Relaxed structures: Ga3AlAs4

In Ga3AlAs4, one Ga atom in 12 (site 1 of 3) was replaced by Ge or Pb. All runs used one cell of 32 atoms, in which the atoms and the lattice relaxed.

Ga3AlAs4 (Cm), relaxed in PBE (GPAW):
{"group": "Cm", "cell": {"a": 15.103, "b": 4.064, "c": 7.037, "beta": 117.75}, "sites": [["Al", "2a", 0.4995, 0.5, 0.6665], ["As", "2a", 0.1861, 0, 0.8528], ["As", "2a", 0.1873, 0.5, 0.3538], ["As", "2a", 0.4374, 0.5, 0.2721], ["As", "2a", 0.4377, 0, 0.7697], ["Ga", "2a", 0.2501, 0.5, 0.0828], ["Ga", "2a", 0.2502, 0, 0.5839], ["Ga", "2a", 0.4999, 0, 0.1664]]}

Ge substituting for Ga (site 1 of 3) in Ga3AlAs4 (Cm), 1 in 12, relaxed in PBE (GPAW):
32
Lattice="-3.286 -4.0827 6.2567 3.286 -4.0827 -6.2567 11.8135 4.0827 6.2029" pbc="T T T"
Ga 5.172 -4.06 -2.616
Al 8.656 -2.041 -2.103
As 3.301 -4.119 -0.951
Ga 3.513 -6.124 0.536
Ge 3.47 -2.041 0.498
Ga 11.043 0.004 0.47
Ga 7.005 -4.093 1.014
Ga 7.005 0.01 1.014
As 13.257 0.004 1.65
As 5.715 -2.041 1.683
As 1.657 -6.124 2.197
As 1.636 -2.041 2.244
As 9.222 -0.002 2.178
Ga 1.886 -4.106 3.641
Ga 9.402 -2.041 3.609
Ga 9.407 2.041 3.606
Al 5.342 -2.041 4.15
Al 12.886 -0.006 4.104
As 4.096 -4.088 4.799
As 11.629 -2.041 4.767
As 4.096 0.005 4.799
As 11.641 2.041 4.765
As 0.015 -4.047 5.306
As 7.555 -2.041 5.293
As 7.574 2.041 5.306
Ga 7.757 -0.004 6.727
Ga 11.244 -2.041 7.235
Ga 11.238 2.041 7.235
As 2.435 -2.041 7.95
As 9.971 -0.004 7.906
As 5.936 0.002 8.435
Al 9.6 0.006 10.361

Pb substituting for Ga (site 1 of 3) in Ga3AlAs4 (Cm), 1 in 12, relaxed in PBE (GPAW):
32
Lattice="-3.304 -4.1082 6.2942 3.304 -4.1082 -6.2942 11.8988 4.1082 6.2509" pbc="T T T"
Ga 5.207 -4.09 -2.629
Al 8.713 -2.054 -2.109
As 3.282 -4.297 -1.069
Ga 3.538 -6.162 0.55
Pb 3.514 -2.054 0.48
Ga 11.122 0.001 0.478
Ga 7.103 -4.14 1.042
Ga 7.103 0.032 1.042
As 13.334 0.01 1.653
As 5.946 -2.054 1.797
As 1.665 -6.162 2.215
As 9.318 0.014 2.211
As 1.528 -2.054 2.35
Ga 9.431 -2.054 3.63
Ga 1.903 -4.126 3.665
Ga 9.503 2.054 3.659
Al 12.935 -0.032 4.108
Al 5.401 -2.054 4.218
As 4.126 -4.113 4.838
As 11.662 -2.054 4.798
As 4.126 0.005 4.838
As 11.747 2.054 4.821
As -0.022 -3.919 5.225
As 7.63 2.054 5.342
As 7.61 -2.054 5.358
Ga 7.818 -0.001 6.772
Ga 11.321 -2.054 7.284
Ga 11.282 2.054 7.297
As 10.03 -0.01 7.948
As 2.46 -2.054 8.002
As 6.015 -0.014 8.505
Al 9.631 0.032 10.402
